Relaxed structures: TaSi2

In TaSi2, one Si atom in 18 was replaced by Mg, Ag or Pb. All runs used one cell of 27 atoms, in which the atoms and the lattice relaxed.

TaSi2 (P3212), relaxed in r2SCAN+SOC:
{"group": "P3_212", "cell": {"a": 4.776, "c": 6.559}, "sites": [["Si", "3a", 0.1585, 0.317, "1/3"], ["Si", "3a", 0.3167, 0.1583, 0], ["Ta", "3a", 0.5001, 0.0002, "1/3"]]}

Mg substituting for Si in TaSi2 (P3212), 1 in 18, relaxed in r2SCAN:
27
Lattice="2.394 -4.156 -6.608 -4.7964 0 -6.6111 2.394 4.156 -6.608" pbc="T T T"
Si -1.196 -0.707 -15.401
Si 1.108 0.634 -15.408
Ta -1.217 2.058 -15.417
Si -0.049 -1.343 -13.197
Ta 2.334 -0.034 -13.21
Si 0.004 1.33 -13.211
Si 1.137 -0.636 -11.026
Si 3.634 0.631 -10.993
Si -1.131 0.664 -11.011
Ta 1.204 2.087 -11.006
Si -1.273 3.532 -11.043
Ta -1.137 -2.067 -10.913
Ta 1.129 -2.067 -8.914
Si -1.146 -0.636 -8.801
Si -3.643 0.631 -8.834
Si 1.123 0.664 -8.816
Ta -1.212 2.087 -8.821
Si 1.265 3.532 -8.784
Mg 2.394 -2.775 -6.608
Si 0.041 -1.343 -6.63
Ta -2.343 -0.034 -6.617
Ta 2.394 0.109 -6.608
Si -0.012 1.33 -6.616
Si 2.394 2.834 -6.608
Si 1.187 -0.707 -4.426
Si -1.116 0.634 -4.419
Ta 1.209 2.058 -4.41

Mg substituting for Si in TaSi2 (P3212), 1 in 18, relaxed in PBEsol:
27
Lattice="2.3836 -4.1402 -6.6022 -4.7794 0 -6.6067 2.3836 4.1402 -6.6022" pbc="T T T"
Si -1.199 -0.706 -15.39
Si 1.108 0.638 -15.394
Ta -1.215 2.052 -15.405
Si -0.049 -1.344 -13.187
Ta 2.325 -0.032 -13.2
Si 0 1.332 -13.2
Si 1.138 -0.641 -11.017
Si 3.613 0.634 -10.984
Si -1.137 0.665 -11.003
Ta 1.196 2.08 -10.997
Si -1.261 3.512 -11.031
Ta -1.138 -2.061 -10.909
Ta 1.126 -2.061 -8.902
Si -1.15 -0.641 -8.794
Si -3.626 0.634 -8.827
Si 1.124 0.665 -8.809
Ta -1.209 2.08 -8.814
Si 1.249 3.512 -8.78
Mg 2.384 -2.763 -6.602
Si 0.037 -1.344 -6.624
Ta -2.337 -0.032 -6.611
Ta 2.384 0.106 -6.602
Si -0.012 1.332 -6.611
Si 2.384 2.82 -6.602
Si 1.187 -0.706 -4.422
Si -1.12 0.638 -4.417
Ta 1.203 2.052 -4.406

Mg substituting for Si in TaSi2 (P3212), 1 in 18, relaxed in r2SCAN+SOC:
27
Lattice="2.3926 -4.1541 -6.6084 -4.7943 0 -6.6118 2.3926 4.1541 -6.6084" pbc="T T T"
Si -1.195 -0.706 -15.403
Si 1.108 0.634 -15.409
Ta -1.217 2.057 -15.418
Si -0.05 -1.342 -13.198
Ta 2.332 -0.035 -13.211
Si 0.003 1.329 -13.213
Si 1.136 -0.636 -11.027
Si 3.632 0.631 -10.994
Si -1.131 0.664 -11.012
Ta 1.202 2.087 -11.007
Si -1.273 3.53 -11.044
Ta -1.139 -2.066 -10.914
Ta 1.129 -2.066 -8.914
Si -1.145 -0.636 -8.802
Si -3.641 0.631 -8.834
Si 1.122 0.664 -8.817
Ta -1.211 2.087 -8.821
Si 1.264 3.53 -8.785
Mg 2.393 -2.774 -6.608
Si 0.041 -1.342 -6.63
Ta -2.342 -0.035 -6.617
Ta 2.393 0.109 -6.608
Si -0.012 1.329 -6.616
Si 2.393 2.833 -6.608
Si 1.186 -0.706 -4.426
Si -1.117 0.634 -4.419
Ta 1.208 2.057 -4.41

Mg substituting for Si in TaSi2 (P3212), 1 in 18, relaxed in HSE06:
27
Lattice="2.3949 -4.1564 -6.5965 -4.7967 0 -6.5991 2.3949 4.1564 -6.5965" pbc="T T T"
Si -1.196 -0.706 -15.375
Si 1.108 0.633 -15.379
Ta -1.219 2.056 -15.391
Si -0.047 -1.342 -13.175
Ta 2.337 -0.031 -13.186
Si 0.005 1.334 -13.188
Si 1.14 -0.637 -11.007
Si 3.639 0.629 -10.977
Si -1.129 0.664 -10.992
Ta 1.209 2.085 -10.987
Si -1.269 3.529 -11.022
Ta -1.13 -2.069 -10.891
Ta 1.123 -2.069 -8.901
Si -1.147 -0.637 -8.785
Si -3.646 0.629 -8.816
Si 1.122 0.664 -8.8
Ta -1.216 2.085 -8.805
Si 1.262 3.529 -8.77
Mg 2.395 -2.771 -6.596
Si 0.04 -1.342 -6.617
Ta -2.344 -0.031 -6.606
Ta 2.395 0.113 -6.596
Si -0.012 1.334 -6.604
Si 2.395 2.837 -6.596
Si 1.189 -0.706 -4.417
Si -1.115 0.633 -4.413
Ta 1.212 2.056 -4.401

Ag substituting for Si in TaSi2 (P3212), 1 in 18, relaxed in r2SCAN:
27
Lattice="2.3941 -4.1603 -6.6083 -4.8017 0 -6.6133 2.3941 4.1603 -6.6083" pbc="T T T"
Si -1.201 -0.688 -15.416
Si 1.108 0.632 -15.403
Ta -1.222 2.063 -15.416
Si -0.075 -1.353 -13.211
Ta 2.335 -0.035 -13.215
Si -0.002 1.325 -13.213
Si 1.136 -0.642 -11.038
Si 3.647 0.64 -11.005
Si -1.144 0.662 -11.011
Ta 1.204 2.085 -11.016
Si -1.269 3.519 -11.032
Ta -1.134 -2.077 -10.905
Ta 1.12 -2.077 -8.925
Si -1.149 -0.642 -8.792
Si -3.66 0.64 -8.825
Si 1.13 0.662 -8.819
Ta -1.218 2.085 -8.814
Si 1.256 3.519 -8.798
Ag 2.394 -2.766 -6.608
Si 0.061 -1.353 -6.619
Ta -2.348 -0.035 -6.615
Ta 2.394 0.109 -6.608
Si -0.011 1.325 -6.617
Si 2.394 2.876 -6.608
Si 1.187 -0.688 -4.414
Si -1.121 0.632 -4.427
Ta 1.209 2.063 -4.414

Ag substituting for Si in TaSi2 (P3212), 1 in 18, relaxed in PBEsol:
27
Lattice="2.3832 -4.1441 -6.5995 -4.7842 0 -6.606 2.3832 4.1441 -6.5995" pbc="T T T"
Si -1.204 -0.686 -15.399
Si 1.107 0.636 -15.383
Ta -1.219 2.057 -15.398
Si -0.08 -1.357 -13.197
Ta 2.324 -0.036 -13.2
Si -0.006 1.327 -13.195
Si 1.136 -0.647 -11.024
Si 3.627 0.647 -10.996
Si -1.149 0.663 -10.997
Ta 1.196 2.077 -11.001
Si -1.257 3.499 -11.015
Ta -1.137 -2.07 -10.897
Ta 1.119 -2.07 -8.908
Si -1.154 -0.647 -8.781
Si -3.645 0.647 -8.808
Si 1.132 0.663 -8.808
Ta -1.213 2.077 -8.804
Si 1.239 3.499 -8.79
Ag 2.383 -2.755 -6.599
Si 0.062 -1.357 -6.608
Ta -2.342 -0.036 -6.605
Ta 2.383 0.104 -6.599
Si -0.012 1.327 -6.609
Si 2.383 2.864 -6.599
Si 1.186 -0.686 -4.406
Si -1.125 0.636 -4.422
Ta 1.201 2.057 -4.407

Ag substituting for Si in TaSi2 (P3212), 1 in 18, relaxed in r2SCAN+SOC:
27
Lattice="2.3925 -4.1583 -6.6091 -4.7996 0 -6.6145 2.3925 4.1583 -6.6091" pbc="T T T"
Si -1.2 -0.688 -15.419
Si 1.107 0.632 -15.406
Ta -1.222 2.062 -15.419
Si -0.076 -1.352 -13.213
Ta 2.332 -0.037 -13.217
Si -0.003 1.323 -13.215
Si 1.134 -0.642 -11.039
Si 3.645 0.64 -11.007
Si -1.144 0.662 -11.012
Ta 1.202 2.084 -11.018
Si -1.27 3.517 -11.034
Ta -1.135 -2.075 -10.906
Ta 1.12 -2.075 -8.926
Si -1.148 -0.642 -8.793
Si -3.659 0.64 -8.825
Si 1.129 0.662 -8.821
Ta -1.217 2.084 -8.815
Si 1.255 3.517 -8.799
Ag 2.393 -2.765 -6.609
Si 0.062 -1.352 -6.62
Ta -2.347 -0.037 -6.615
Ta 2.393 0.109 -6.609
Si -0.012 1.323 -6.618
Si 2.393 2.876 -6.609
Si 1.186 -0.688 -4.414
Si -1.122 0.632 -4.427
Ta 1.207 2.062 -4.414

Ag substituting for Si in TaSi2 (P3212), 1 in 18, relaxed in HSE06:
27
Lattice="2.3953 -4.16 -6.5992 -4.8029 0 -6.6037 2.3953 4.16 -6.5992" pbc="T T T"
Si -1.203 -0.69 -15.395
Si 1.107 0.631 -15.38
Ta -1.226 2.059 -15.395
Si -0.073 -1.352 -13.192
Ta 2.336 -0.032 -13.195
Si -0.001 1.329 -13.194
Si 1.141 -0.644 -11.023
Si 3.65 0.638 -10.992
Si -1.141 0.662 -10.996
Ta 1.209 2.083 -11.001
Si -1.266 3.517 -11.017
Ta -1.125 -2.079 -10.886
Ta 1.112 -2.079 -8.916
Si -1.153 -0.644 -8.779
Si -3.663 0.638 -8.81
Si 1.129 0.662 -8.806
Ta -1.221 2.083 -8.801
Si 1.254 3.517 -8.785
Ag 2.395 -2.76 -6.599
Si 0.061 -1.352 -6.61
Ta -2.348 -0.032 -6.607
Ta 2.395 0.116 -6.599
Si -0.011 1.329 -6.608
Si 2.395 2.877 -6.599
Si 1.191 -0.69 -4.407
Si -1.12 0.631 -4.422
Ta 1.214 2.059 -4.407

Pb substituting for Si in TaSi2 (P3212), 1 in 18, relaxed in r2SCAN:
27
Lattice="2.4019 -4.1926 -6.6171 -4.8348 0 -6.6283 2.4019 4.1926 -6.6171" pbc="T T T"
Ta -1.216 2.101 -15.455
Si -1.175 -0.675 -15.421
Si 1.116 0.636 -15.435
Si 0.016 -1.29 -13.204
Ta 2.344 -0.043 -13.231
Si -0.011 1.342 -13.242
Si 1.123 -0.622 -11.033
Si -1.153 0.673 -11.036
Ta 1.197 2.1 -11.039
Si -1.278 3.528 -11.032
Ta -1.156 -2.079 -10.925
Si 3.579 0.599 -10.925
Ta 1.125 -2.079 -8.938
Si -3.61 0.599 -8.938
Si -1.154 -0.622 -8.83
Si 1.122 0.673 -8.826
Ta -1.228 2.1 -8.824
Si 1.247 3.528 -8.83
Si -0.047 -1.29 -6.658
Pb 2.402 -2.809 -6.617
Ta -2.375 -0.043 -6.631
Ta 2.402 0.087 -6.617
Si -0.02 1.342 -6.62
Si 2.402 2.763 -6.617
Si 1.144 -0.675 -4.441
Si -1.147 0.636 -4.428
Ta 1.185 2.101 -4.408

Pb substituting for Si in TaSi2 (P3212), 1 in 18, relaxed in PBEsol:
27
Lattice="2.3918 -4.1754 -6.6123 -4.8158 0 -6.6241 2.3918 4.1754 -6.6123" pbc="T T T"
Si -1.179 -0.679 -15.41
Si 1.116 0.64 -15.423
Ta -1.213 2.092 -15.443
Si 0.016 -1.294 -13.196
Ta 2.334 -0.041 -13.223
Si -0.012 1.343 -13.232
Si 1.124 -0.626 -11.026
Si -1.158 0.674 -11.028
Ta 1.192 2.092 -11.03
Si -1.267 3.511 -11.025
Ta -1.154 -2.071 -10.921
Si 3.56 0.602 -10.919
Ta 1.121 -2.071 -8.928
Si -3.592 0.602 -8.93
Si -1.156 -0.626 -8.823
Si 1.126 0.674 -8.821
Ta -1.224 2.092 -8.819
Si 1.235 3.511 -8.824
Si -0.048 -1.294 -6.653
Pb 2.392 -2.795 -6.612
Ta -2.366 -0.041 -6.626
Ta 2.392 0.086 -6.612
Si -0.02 1.343 -6.617
Si 2.392 2.751 -6.612
Si 1.146 -0.679 -4.439
Si -1.149 0.64 -4.425
Ta 1.181 2.092 -4.406

Pb substituting for Si in TaSi2 (P3212), 1 in 18, relaxed in r2SCAN+SOC:
27
Lattice="2.401 -4.19 -6.6164 -4.8318 0 -6.6273 2.401 4.19 -6.6164" pbc="T T T"
Ta -1.216 2.099 -15.453
Si -1.173 -0.674 -15.419
Si 1.117 0.636 -15.433
Si 0.019 -1.29 -13.203
Ta 2.345 -0.041 -13.23
Si -0.01 1.342 -13.241
Si 1.124 -0.623 -11.031
Si -1.153 0.673 -11.035
Ta 1.197 2.099 -11.037
Si -1.277 3.525 -11.031
Ta -1.155 -2.079 -10.926
Si 3.579 0.598 -10.924
Ta 1.125 -2.079 -8.934
Si -3.608 0.598 -8.936
Si -1.154 -0.623 -8.829
Si 1.123 0.673 -8.825
Ta -1.227 2.099 -8.823
Si 1.247 3.525 -8.829
Si -0.048 -1.29 -6.657
Pb 2.401 -2.806 -6.616
Ta -2.375 -0.041 -6.63
Ta 2.401 0.085 -6.616
Si -0.02 1.342 -6.619
Si 2.401 2.761 -6.616
Si 1.143 -0.674 -4.441
Si -1.147 0.636 -4.427
Ta 1.186 2.099 -4.407

Pb substituting for Si in TaSi2 (P3212), 1 in 18, relaxed in HSE06:
27
Lattice="2.4021 -4.1905 -6.6035 -4.8342 0 -6.6145 2.4021 4.1905 -6.6035" pbc="T T T"
Si -1.174 -0.676 -15.389
Si 1.119 0.637 -15.402
Ta -1.214 2.101 -15.423
Si 0.013 -1.292 -13.178
Ta 2.347 -0.044 -13.202
Si -0.011 1.342 -13.215
Si 1.122 -0.624 -11.011
Si -1.153 0.673 -11.013
Ta 1.198 2.099 -11.018
Si -1.277 3.525 -11.01
Ta -1.155 -2.08 -10.903
Si 3.586 0.602 -10.905
Ta 1.125 -2.08 -8.919
Si -3.616 0.602 -8.916
Si -1.152 -0.624 -8.811
Si 1.123 0.673 -8.808
Ta -1.228 2.099 -8.804
Si 1.247 3.525 -8.811
Pb 2.402 -2.808 -6.604
Si -0.044 -1.292 -6.644
Ta -2.377 -0.044 -6.619
Ta 2.402 0.087 -6.604
Si -0.019 1.342 -6.607
Si 2.402 2.765 -6.604
Si 1.144 -0.676 -4.432
Si -1.149 0.637 -4.42
Ta 1.183 2.101 -4.399
